Relaxed structures: HfZrSi2Se8

In HfZrSi2Se8 at 7.5 GPa, every Si atom was replaced by Ge or Nb. Each began in the structure of HfZrSi2Se8, and the atoms and the lattice relaxed at 7.5 GPa within its symmetry.

HfZrGe2Se8 (Pmm2), at 7.5 GPa, relaxed in PBEsol (VASP):
{"group": "Pmm2", "cell": {"a": 3.503, "b": 5.09, "c": 13.939}, "sites": [["Ge", "1a", 0, 0, 0.027], ["Ge", "1d", 0.5, 0.5, 0.7218], ["Hf", "1a", 0, 0, 0.5369], ["Se", "1b", 0, 0.5, 0.0659], ["Se", "1b", 0, 0.5, 0.3457], ["Se", "1b", 0, 0.5, 0.581], ["Se", "1b", 0, 0.5, 0.845], ["Se", "1c", 0.5, 0, 0.1668], ["Se", "1c", 0.5, 0, 0.4077], ["Se", "1c", 0.5, 0, 0.683], ["Se", "1c", 0.5, 0, 0.9041], ["Zr", "1d", 0.5, 0.5, 0.215]]}

HfZrNb2Se8 (Pmm2), at 7.5 GPa, relaxed in PBEsol (VASP):
{"group": "Pmm2", "cell": {"a": 3.407, "b": 5.114, "c": 13.945}, "sites": [["Hf", "1a", 0, 0, 0.5647], ["Nb", "1a", 0, 0, 0.0627], ["Nb", "1d", 0.5, 0.5, 0.6875], ["Se", "1b", 0, 0.5, 0.0368], ["Se", "1b", 0, 0.5, 0.3216], ["Se", "1b", 0, 0.5, 0.5439], ["Se", "1b", 0, 0.5, 0.8193], ["Se", "1c", 0.5, 0, 0.2064], ["Se", "1c", 0.5, 0, 0.4304], ["Se", "1c", 0.5, 0, 0.7112], ["Se", "1c", 0.5, 0, 0.9306], ["Zr", "1d", 0.5, 0.5, 0.185]]}
